Relaxed structures: CoNi3Cu2Al6

One point defect at a time was put into CoNi3Cu2Al6: Ni vacancy (site 1 of 3); Al-on-Ni antisite (site 1 of 3); Cu vacancy (14-fold site). The perfect cell has 24 atoms. Its lattice was held, and the atoms relaxed.

CoNi3Cu2Al6 (Amm2), relaxed in r2SCAN:
{"group": "Amm2", "cell": {"a": 2.865, "b": 5.818, "c": 17.289}, "sites": [["Al", "4e", 0.5, 0.2417, 0.2512], ["Al", "4e", 0.5, 0.2443, 0.4145], ["Al", "4e", 0.5, 0.2479, 0.0843], ["Co", "2a", 0, 0, 0.1667], ["Cu", "2a", 0, 0, 0.6688], ["Cu", "2a", 0, 0, 0.9987], ["Ni", "2a", 0, 0, 0.3327], ["Ni", "2a", 0, 0, 0.5005], ["Ni", "2a", 0, 0, 0.8324]]}

A neutral Ni vacancy (site 1 of 3) in CoNi3Cu2Al6 (Amm2), 24-atom cell, relaxed in r2SCAN:
23
Lattice="5.7307 0 0 0 -5.8175 0 -2.8653 2.9088 -8.6446" pbc="T T T"
Cu 0 -2.909 -8.588
Ni 2.865 0 -8.615
Al -1.455 -1.447 -7.143
Al 1.455 -1.447 -7.143
Al -1.455 1.447 -7.143
Al 1.455 1.447 -7.143
Ni 0 0 -5.75
Ni 2.865 0 -5.756
Ni 0 -2.909 -5.75
Al 1.452 -1.43 -4.368
Al 4.278 -1.43 -4.368
Al 1.452 1.43 -4.368
Al 4.278 1.43 -4.368
Cu 0 -2.909 -2.963
Cu 2.865 -2.909 -2.889
Co 0 0 -2.873
Co 2.865 0 -2.909
Al 1.433 -4.373 -1.458
Al 4.297 -4.373 -1.458
Al 1.433 -1.445 -1.458
Al 4.297 -1.445 -1.458
Ni 2.865 -2.909 -0.014
Cu 0 0 -0.01

A neutral Ni vacancy (site 1 of 3) in CoNi3Cu2Al6 (Amm2), 24-atom cell, relaxed in PBEsol:
23
Lattice="5.7329 0 0 0 -5.8112 0 -2.8665 2.9056 -8.6366" pbc="T T T"
Cu 0 -2.906 -8.574
Ni 2.866 0 -8.609
Al -1.458 -1.448 -7.136
Al 1.458 -1.448 -7.136
Al -1.458 1.448 -7.136
Al 1.458 1.448 -7.136
Ni 0 0 -5.751
Ni 2.866 0 -5.755
Ni 0 -2.906 -5.742
Al 1.454 -1.428 -4.363
Al 4.279 -1.428 -4.363
Al 1.454 1.428 -4.363
Al 4.279 1.428 -4.363
Cu 0 -2.906 -2.963
Cu 2.866 -2.906 -2.885
Co 0 0 -2.867
Co 2.866 0 -2.906
Al 1.434 -4.37 -1.458
Al 4.299 -4.37 -1.458
Al 1.434 -1.442 -1.458
Al 4.299 -1.442 -1.458
Ni 2.866 -2.906 -0.014
Cu 0 0 -0.009

A neutral Al-on-Ni antisite (site 1 of 3) in CoNi3Cu2Al6 (Amm2), 24-atom cell, spin-polarized, relaxed in r2SCAN:
24
Lattice="5.7307 0 0 0 -5.8175 0 -2.8653 2.9088 -8.6446" pbc="T T T"
Cu 0 -2.909 -8.629
Cu 2.865 -2.909 -8.579
Al -1.382 -1.363 -7.229
Al 1.382 -1.363 -7.229
Al -1.382 1.363 -7.229
Al 1.382 1.363 -7.229
Ni 0 -2.909 -5.763
Al 2.865 -2.909 -5.754
Ni 2.865 0 -5.754
Ni 0 0 -5.746
Al -1.382 -1.356 -4.285
Al 1.382 -1.356 -4.285
Al -1.382 1.356 -4.285
Al 1.382 1.356 -4.285
Cu 2.865 -2.909 -2.957
Cu 0 -2.909 -2.903
Co 2.865 0 -2.858
Co 0 0 -2.806
Al 1.43 -4.375 -1.451
Al 4.301 -4.375 -1.451
Al 1.43 -1.442 -1.451
Al 4.301 -1.442 -1.451
Ni 2.865 -2.909 -0.104
Ni 0 -2.909 -0.022

A neutral Al-on-Ni antisite (site 1 of 3) in CoNi3Cu2Al6 (Amm2), 24-atom cell, spin-polarized, relaxed in PBEsol:
24
Lattice="5.7329 0 0 0 -5.8112 0 -2.8665 2.9056 -8.6366" pbc="T T T"
Cu 0 -2.906 -8.617
Cu 2.866 -2.906 -8.57
Al -1.384 -1.362 -7.224
Al 1.384 -1.362 -7.224
Al -1.384 1.362 -7.224
Al 1.384 1.362 -7.224
Ni 2.866 0 -5.754
Ni 0 -2.906 -5.747
Al 2.866 -2.906 -5.743
Ni 0 0 -5.747
Al -1.383 -1.349 -4.273
Al 1.383 -1.349 -4.273
Al -1.383 1.349 -4.273
Al 1.383 1.349 -4.273
Cu 2.866 -2.906 -2.957
Cu 0 -2.906 -2.904
Co 2.866 0 -2.854
Co 0 0 -2.795
Al 1.434 -4.373 -1.456
Al 4.299 -4.373 -1.456
Al 1.434 -1.439 -1.456
Al 4.299 -1.439 -1.456
Ni 2.866 -2.906 -0.107
Ni 0 -2.906 -0.031

A neutral Cu vacancy (14-fold site) in CoNi3Cu2Al6 (Amm2), 24-atom cell, relaxed in r2SCAN:
23
Lattice="5.7307 0 0 0 -5.8175 0 -2.8653 2.9088 -8.6446" pbc="T T T"
Ni 0 0 -8.601
Al -1.435 -1.422 -7.161
Al 1.435 -1.422 -7.161
Al -1.435 1.422 -7.161
Al 1.435 1.422 -7.161
Ni 2.865 -2.909 -5.799
Ni 0 -2.909 -5.691
Ni 0 0 -5.717
Ni 2.865 0 -5.724
Al 1.479 -4.37 -4.298
Al 4.252 -4.37 -4.298
Al 1.479 -1.448 -4.298
Al 4.252 -1.448 -4.298
Cu 0 -2.909 -2.917
Co 0 0 -2.878
Co 2.865 0 -2.877
Al 1.487 -4.328 -1.506
Al 4.244 -4.328 -1.506
Al 1.487 -1.489 -1.506
Al 4.244 -1.489 -1.506
Ni 0 -2.909 -0.056
Cu 0 0 -0.041
Cu 2.865 0 -0.007

A neutral Cu vacancy (14-fold site) in CoNi3Cu2Al6 (Amm2), 24-atom cell, relaxed in PBEsol:
23
Lattice="5.7329 0 0 0 -5.8112 0 -2.8665 2.9056 -8.6366" pbc="T T T"
Ni 0 0 -8.595
Al -1.435 -1.421 -7.155
Al 1.435 -1.421 -7.155
Al -1.435 1.421 -7.155
Al 1.435 1.421 -7.155
Ni 2.866 -2.906 -5.793
Ni 0 -2.906 -5.682
Ni 0 0 -5.714
Ni 2.866 0 -5.722
Al 1.481 -4.366 -4.292
Al 4.252 -4.366 -4.292
Al 1.481 -1.446 -4.292
Al 4.252 -1.446 -4.292
Cu 0 -2.906 -2.916
Co 0 0 -2.872
Co 2.866 0 -2.873
Al 1.488 -4.323 -1.506
Al 4.245 -4.323 -1.506
Al 1.488 -1.488 -1.506
Al 4.245 -1.488 -1.506
Ni 0 -2.906 -0.059
Cu 0 0 -0.04
Cu 2.866 0 -0.005
